Relaxed structures: Rb

A uniaxial stress strained pure Rb along [001]. Positive strain is tensile. The atoms and the rest of the lattice relaxed, so that the only stress is the imposed one.

Rb (Im-3m), relaxed in RPBE (VASP):
{"group": "Im-3m", "cell": {"a": 5.862}, "sites": [["Rb", "2a", 0, 0, 0]]}

Rb (Im-3m), relaxed in r2SCAN+D3(BJ) (VASP):
{"group": "Im-3m", "cell": {"a": 5.695}, "sites": [["Rb", "2a", 0, 0, 0]]}

Rb (Im-3m), +1% uniaxial strain along [001], relaxed in PBEsol (GPAW):
{"group": "I4/mmm", "cell": {"a": 5.512, "c": 5.6}, "sites": [["Rb", "2a", 0, 0, 0]]}

Rb (Im-3m), +1% uniaxial strain along [001], relaxed in RPBE (VASP):
{"group": "I4/mmm", "cell": {"a": 5.829, "c": 5.919}, "sites": [["Rb", "2a", 0, 0, 0]]}

Rb (Im-3m), +1% uniaxial strain along [001], relaxed in r2SCAN+D3(BJ) (VASP):
{"group": "I4/mmm", "cell": {"a": 5.663, "c": 5.753}, "sites": [["Rb", "2a", 0, 0, 0]]}

Rb (Im-3m), +2% uniaxial strain along [001], relaxed in PBEsol (GPAW):
{"group": "I4/mmm", "cell": {"a": 5.48, "c": 5.656}, "sites": [["Rb", "2a", 0, 0, 0]]}

Rb (Im-3m), +2% uniaxial strain along [001], relaxed in RPBE (VASP):
{"group": "I4/mmm", "cell": {"a": 5.797, "c": 5.978}, "sites": [["Rb", "2a", 0, 0, 0]]}

Rb (Im-3m), +2% uniaxial strain along [001], relaxed in r2SCAN+D3(BJ) (VASP):
{"group": "I4/mmm", "cell": {"a": 5.633, "c": 5.81}, "sites": [["Rb", "2a", 0, 0, 0]]}

Rb (Im-3m), +3% uniaxial strain along [001], relaxed in PBEsol (GPAW):
{"group": "I4/mmm", "cell": {"a": 5.45, "c": 5.711}, "sites": [["Rb", "2a", 0, 0, 0]]}

Rb (Im-3m), +3% uniaxial strain along [001], relaxed in RPBE (VASP):
{"group": "I4/mmm", "cell": {"a": 5.766, "c": 6.036}, "sites": [["Rb", "2a", 0, 0, 0]]}

Rb (Im-3m), +3% uniaxial strain along [001], relaxed in r2SCAN+D3(BJ) (VASP):
{"group": "I4/mmm", "cell": {"a": 5.606, "c": 5.867}, "sites": [["Rb", "2a", 0, 0, 0]]}

Rb (Im-3m), +3% uniaxial strain along [001], other dimensions held, relaxed in PBEsol (GPAW):
{"group": "I4/mmm", "cell": {"a": 5.545, "c": 5.711}, "sites": [["Rb", "2a", 0, 0, 0]]}

Rb (Im-3m), +3% uniaxial strain along [001], other dimensions held, relaxed in RPBE (VASP):
{"group": "I4/mmm", "cell": {"a": 5.861, "c": 6.036}, "sites": [["Rb", "2a", 0, 0, 0]]}

Rb (Im-3m), +3% uniaxial strain along [001], other dimensions held, relaxed in r2SCAN+D3(BJ) (VASP):
{"group": "I4/mmm", "cell": {"a": 5.696, "c": 5.867}, "sites": [["Rb", "2a", 0, 0, 0]]}
